Orthorhombic Pd3NiSi8 from first principles

This crystal was derived from Co3NiSi8 (Pmmm; itself made from CoSi2 by substitution) by replacing Co by Pd.

We optimised the atoms and lattice with plane-wave PBE in Quantum ESPRESSO, keeping the symmetry. For comparison we relaxed it with the machine-learned potential MACE-MPA-0 and PBEsol (VASP).

Computing times, on virtual CPUs of a shared server
Method | k-points | One run
PBE (Quantum ESPRESSO) | 9×6×5 | 3.3 min on 8 CPUs
PBEsol (VASP) | 9×6×5 | not given
r2SCAN (VASP) | 9×6×5 | not given
MACE-MPA-0 | n/a | 1 s on 1 CPU
One run is the wall time to compute the 12-atom cell from scratch, at fixed geometry with those k-points, plus any analysis of its bands, orbitals and charges, which differs between methods.

The density of states is a broadened average over interpolated bands, and can be 20% or more from the value at the Fermi level itself. The properties listed below are for a state with no moment on Ni.

Orthorhombic, Pmmm (No. 47), with a = 3.973 Å, b = 5.869 Å, c = 8.055 Å
Si 2o (1/2, 0.262, 0), 4u (0, 0.238, 0.262), 2p (1/2, 0.227, 1/2)
Pd 1a (0, 0, 0), 2t (1/2, 1/2, 0.261)
Ni 1c (0, 0, 1/2)

At 0 K, MACE-MPA-0 finds it unstable, with imaginary vibration at the zone centre (down to 33i cm⁻¹).

Formation energy (eV/atom): PBE gives −0.218, MACE-MPA-0 gives −0.215, PBEsol gives −0.320
Volume per atom (Å³): PBE gives 15.65, MACE-MPA-0 gives 15.69, PBEsol gives 15.16
Bulk modulus (GPa): MACE-MPA-0 gives 136
Density of states within 0.4 eV of E_F (states/eV per atom): PBE gives 0.32, PBEsol gives 0.31

It has no band gap in PBE.